Relaxed structures: YAgOS

Hydrostatic pressure was applied to YAgOS. The atoms and the lattice relaxed at each pressure.

YAgOS (I-4m2), at 2 GPa, relaxed in PBE:
{"group": "I-4m2", "cell": {"a": 5.191, "c": 10.622}, "sites": [["Ag", "2a", 0, 0, 0], ["Ag", "2d", 0, 0.5, 0.75], ["O", "4f", 0, 0.5, 0.0375], ["S", "4e", 0, 0, 0.2503], ["Y", "2b", 0, 0, 0.5], ["Y", "2c", 0, 0.5, 0.25]]}

YAgOS (I-4m2), at 4 GPa, relaxed in PBE:
{"group": "I-4m2", "cell": {"a": 5.162, "c": 10.508}, "sites": [["Ag", "2b", 0, 0, 0.5], ["Ag", "2c", 0, 0.5, 0.25], ["O", "4f", 0, 0.5, 0.5358], ["S", "4e", 0, 0, 0.2512], ["Y", "2a", 0, 0, 0], ["Y", "2d", 0, 0.5, 0.75]]}

YAgOS (I-4m2), at 6 GPa, relaxed in PBE:
{"group": "I-4m2", "cell": {"a": 5.135, "c": 10.413}, "sites": [["Ag", "2b", 0, 0, 0.5], ["Ag", "2c", 0, 0.5, 0.25], ["O", "4f", 0, 0.5, 0.5343], ["S", "4e", 0, 0, 0.2524], ["Y", "2a", 0, 0, 0], ["Y", "2d", 0, 0.5, 0.75]]}
